Relaxed structures: PbBi

A uniaxial stress strained PbBi along [100]. Positive strain is tensile. Indices refer to the conventional cell of the ordered crystal (C2/m). The atoms and the rest of the lattice relaxed, so that the only stress is the imposed one.

PbBi (C2/m), unstable to distortion according to a learned potential, relaxed in PBE:
{"group": "C2/m", "cell": {"a": 15.93, "b": 4.747, "c": 7.431, "beta": 94.72}, "sites": [["Bi", "4i", 0.0642, 0, 0.1901], ["Bi", "4i", 0.1969, 0, 0.574], ["Pb", "4i", 0.0562, 0.5, 0.685], ["Pb", "4i", 0.1807, 0.5, 0.0527]]}

PbBi (C2/m), -1% uniaxial strain along [100], relaxed in PBE:
{"group": "C2/m", "cell": {"a": 15.767, "b": 4.767, "c": 7.47, "beta": 95.0}, "sites": [["Bi", "4i", 0.0648, 0, 0.1905], ["Bi", "4i", 0.196, 0, 0.5715], ["Pb", "4i", 0.0563, 0.5, 0.6861], ["Pb", "4i", 0.1812, 0.5, 0.0538]]}

PbBi (C2/m), -0.5% uniaxial strain along [100], relaxed in PBE:
{"group": "C2/m", "cell": {"a": 15.846, "b": 4.758, "c": 7.448, "beta": 94.83}, "sites": [["Bi", "4i", 0.0645, 0, 0.1903], ["Bi", "4i", 0.1964, 0, 0.5727], ["Pb", "4i", 0.0563, 0.5, 0.6855], ["Pb", "4i", 0.1809, 0.5, 0.0533]]}

PbBi (C2/m), +0.5% uniaxial strain along [100], relaxed in PBE:
{"group": "C2/m", "cell": {"a": 16.005, "b": 4.742, "c": 7.402, "beta": 94.47}, "sites": [["Bi", "4i", 0.064, 0, 0.19], ["Bi", "4i", 0.1972, 0, 0.5751], ["Pb", "4i", 0.0562, 0.5, 0.6844], ["Pb", "4i", 0.1804, 0.5, 0.0519]]}

PbBi (C2/m), +1% uniaxial strain along [100], relaxed in PBE:
{"group": "C2/m", "cell": {"a": 16.085, "b": 4.737, "c": 7.371, "beta": 94.18}, "sites": [["Bi", "4i", 0.064, 0, 0.1903], ["Bi", "4i", 0.1977, 0, 0.5766], ["Pb", "4i", 0.0561, 0.5, 0.6837], ["Pb", "4i", 0.18, 0.5, 0.0507]]}

PbBi (C2/m), +1% uniaxial strain along [100], other dimensions held, relaxed in PBE:
{"group": "C2/m", "cell": {"a": 16.085, "b": 4.751, "c": 7.422, "beta": 94.66}, "sites": [["Bi", "4i", 0.0638, 0, 0.1898], ["Bi", "4i", 0.1977, 0, 0.5749], ["Pb", "4i", 0.0559, 0.5, 0.6847], ["Pb", "4i", 0.1802, 0.5, 0.0526]]}
